Relaxed structures: La2CoPdC

In La2CoPdC, one Pd atom in 6 was replaced by Zn, Ag or Cd. All runs used one cell of 30 atoms, in which the atoms and the lattice relaxed.

La2CoPdC (P4/mmm), relaxed in r2SCAN+rVV10:
{"group": "P4/mmm", "cell": {"a": 5.292, "c": 3.589}, "sites": [["C", "1b", 0, 0, 0.5], ["Co", "1a", 0, 0, 0], ["La", "2e", 0, 0.5, 0.5], ["Pd", "1c", 0.5, 0.5, 0]]}

Zn substituting for Pd in La2CoPdC (P4/mmm), 1 in 6, relaxed in r2SCAN:
{"group": "I4/mmm", "cell": {"a": 7.531, "c": 21.621}, "sites": [["C", "4d", 0, 0.5, 0.25], ["C", "8g", 0, 0.5, 0.0835], ["Co", "4c", 0, 0.5, 0], ["Co", "8g", 0, 0.5, 0.1667], ["La", "8f", 0.25, 0.25, 0.25], ["La", "16m", 0.2469, 0.2469, 0.4154], ["Pd", "2b", 0, 0, 0.5], ["Pd", "4e", 0, 0, 0.1618], ["Pd", "4e", 0, 0, 0.331], ["Zn", "2a", 0, 0, 0]]}

Zn substituting for Pd in La2CoPdC (P4/mmm), 1 in 6, relaxed in PBEsol:
{"group": "I4/mmm", "cell": {"a": 7.418, "c": 21.533}, "sites": [["C", "4d", 0, 0.5, 0.25], ["C", "8g", 0, 0.5, 0.0834], ["Co", "4c", 0, 0.5, 0], ["Co", "8g", 0, 0.5, 0.1667], ["La", "8f", 0.25, 0.25, 0.25], ["La", "16m", 0.2464, 0.2464, 0.4152], ["Pd", "2b", 0, 0, 0.5], ["Pd", "4e", 0, 0, 0.1623], ["Pd", "4e", 0, 0, 0.3309], ["Zn", "2a", 0, 0, 0]]}

Zn substituting for Pd in La2CoPdC (P4/mmm), 1 in 6, relaxed in r2SCAN+rVV10:
{"group": "I4/mmm", "cell": {"a": 7.496, "c": 21.556}, "sites": [["C", "4d", 0, 0.5, 0.25], ["C", "8g", 0, 0.5, 0.0835], ["Co", "4c", 0, 0.5, 0], ["Co", "8g", 0, 0.5, "1/6"], ["La", "8f", 0.25, 0.25, 0.25], ["La", "16m", 0.2469, 0.2469, 0.4154], ["Pd", "2b", 0, 0, 0.5], ["Pd", "4e", 0, 0, 0.1622], ["Pd", "4e", 0, 0, 0.3309], ["Zn", "2a", 0, 0, 0]]}

Zn substituting for Pd in La2CoPdC (P4/mmm), 1 in 6, relaxed in HSE06:
{"group": "I4/mmm", "cell": {"a": 7.519, "c": 21.568}, "sites": [["C", "4d", 0, 0.5, 0.25], ["C", "8g", 0, 0.5, 0.0837], ["Co", "4c", 0, 0.5, 0], ["Co", "8g", 0, 0.5, 0.1666], ["La", "8f", 0.25, 0.25, 0.25], ["La", "16m", 0.2468, 0.2468, 0.4154], ["Pd", "2b", 0, 0, 0.5], ["Pd", "4e", 0, 0, 0.1601], ["Pd", "4e", 0, 0, 0.3306], ["Zn", "2a", 0, 0, 0]]}

Ag substituting for Pd in La2CoPdC (P4/mmm), 1 in 6, relaxed in r2SCAN:
{"group": "I4/mmm", "cell": {"a": 7.536, "c": 21.631}, "sites": [["Ag", "2a", 0, 0, 0], ["C", "4d", 0, 0.5, 0.25], ["C", "8g", 0, 0.5, 0.0833], ["Co", "4c", 0, 0.5, 0], ["Co", "8g", 0, 0.5, 0.1667], ["La", "8f", 0.25, 0.25, 0.25], ["La", "16m", 0.246, 0.246, 0.4152], ["Pd", "2b", 0, 0, 0.5], ["Pd", "4e", 0, 0, 0.1652], ["Pd", "4e", 0, 0, 0.3311]]}

Ag substituting for Pd in La2CoPdC (P4/mmm), 1 in 6, relaxed in PBEsol:
{"group": "I4/mmm", "cell": {"a": 7.423, "c": 21.546}, "sites": [["Ag", "2a", 0, 0, 0], ["C", "4d", 0, 0.5, 0.25], ["C", "8g", 0, 0.5, 0.0832], ["Co", "4c", 0, 0.5, 0], ["Co", "8g", 0, 0.5, 0.1667], ["La", "8f", 0.25, 0.25, 0.25], ["La", "16m", 0.2459, 0.2459, 0.4151], ["Pd", "2b", 0, 0, 0.5], ["Pd", "4e", 0, 0, 0.1653], ["Pd", "4e", 0, 0, 0.3309]]}

Ag substituting for Pd in La2CoPdC (P4/mmm), 1 in 6, relaxed in r2SCAN+rVV10:
{"group": "I4/mmm", "cell": {"a": 7.5, "c": 21.564}, "sites": [["Ag", "2a", 0, 0, 0], ["C", "4d", 0, 0.5, 0.25], ["C", "8g", 0, 0.5, 0.0833], ["Co", "4c", 0, 0.5, 0], ["Co", "8g", 0, 0.5, 0.1667], ["La", "8f", 0.25, 0.25, 0.25], ["La", "16m", 0.246, 0.246, 0.4152], ["Pd", "2b", 0, 0, 0.5], ["Pd", "4e", 0, 0, 0.1653], ["Pd", "4e", 0, 0, 0.331]]}

Ag substituting for Pd in La2CoPdC (P4/mmm), 1 in 6, relaxed in HSE06:
{"group": "I4/mmm", "cell": {"a": 7.525, "c": 21.572}, "sites": [["Ag", "2a", 0, 0, 0], ["C", "4d", 0, 0.5, 0.25], ["C", "8g", 0, 0.5, 0.0833], ["Co", "4c", 0, 0.5, 0], ["Co", "8g", 0, 0.5, 0.1666], ["La", "8f", 0.25, 0.25, 0.25], ["La", "16m", 0.246, 0.246, 0.4152], ["Pd", "2b", 0, 0, 0.5], ["Pd", "4e", 0, 0, 0.165], ["Pd", "4e", 0, 0, 0.3309]]}

Cd substituting for Pd in La2CoPdC (P4/mmm), 1 in 6, relaxed in r2SCAN:
{"group": "I4/mmm", "cell": {"a": 7.55, "c": 21.653}, "sites": [["C", "4d", 0, 0.5, 0.25], ["C", "8g", 0, 0.5, 0.0835], ["Cd", "2a", 0, 0, 0], ["Co", "4c", 0, 0.5, 0], ["Co", "8g", 0, 0.5, 0.1667], ["La", "8f", 0.25, 0.25, 0.25], ["La", "16m", 0.2438, 0.2438, 0.4142], ["Pd", "2b", 0, 0, 0.5], ["Pd", "4e", 0, 0, 0.161], ["Pd", "4e", 0, 0, 0.3291]]}

Cd substituting for Pd in La2CoPdC (P4/mmm), 1 in 6, relaxed in PBEsol:
{"group": "I4/mmm", "cell": {"a": 7.436, "c": 21.565}, "sites": [["C", "4d", 0, 0.5, 0.25], ["C", "8g", 0, 0.5, 0.0834], ["Cd", "2a", 0, 0, 0], ["Co", "4c", 0, 0.5, 0], ["Co", "8g", 0, 0.5, 0.1667], ["La", "8f", 0.25, 0.25, 0.25], ["La", "16m", 0.2433, 0.2433, 0.4141], ["Pd", "2b", 0, 0, 0.5], ["Pd", "4e", 0, 0, 0.1614], ["Pd", "4e", 0, 0, 0.3288]]}

Cd substituting for Pd in La2CoPdC (P4/mmm), 1 in 6, relaxed in r2SCAN+rVV10:
{"group": "I4/mmm", "cell": {"a": 7.514, "c": 21.586}, "sites": [["C", "4d", 0, 0.5, 0.25], ["C", "8g", 0, 0.5, 0.0835], ["Cd", "2a", 0, 0, 0], ["Co", "4c", 0, 0.5, 0], ["Co", "8g", 0, 0.5, 0.1667], ["La", "8f", 0.25, 0.25, 0.25], ["La", "16m", 0.2437, 0.2437, 0.4142], ["Pd", "2b", 0, 0, 0.5], ["Pd", "4e", 0, 0, 0.1614], ["Pd", "4e", 0, 0, 0.3288]]}

Cd substituting for Pd in La2CoPdC (P4/mmm), 1 in 6, relaxed in HSE06:
{"group": "I4/mmm", "cell": {"a": 7.538, "c": 21.596}, "sites": [["C", "4d", 0, 0.5, 0.25], ["C", "8g", 0, 0.5, 0.0836], ["Cd", "2a", 0, 0, 0], ["Co", "4c", 0, 0.5, 0], ["Co", "8g", 0, 0.5, 0.1666], ["La", "8f", 0.25, 0.25, 0.25], ["La", "16m", 0.244, 0.244, 0.4144], ["Pd", "2b", 0, 0, 0.5], ["Pd", "4e", 0, 0, 0.1594], ["Pd", "4e", 0, 0, 0.3288]]}
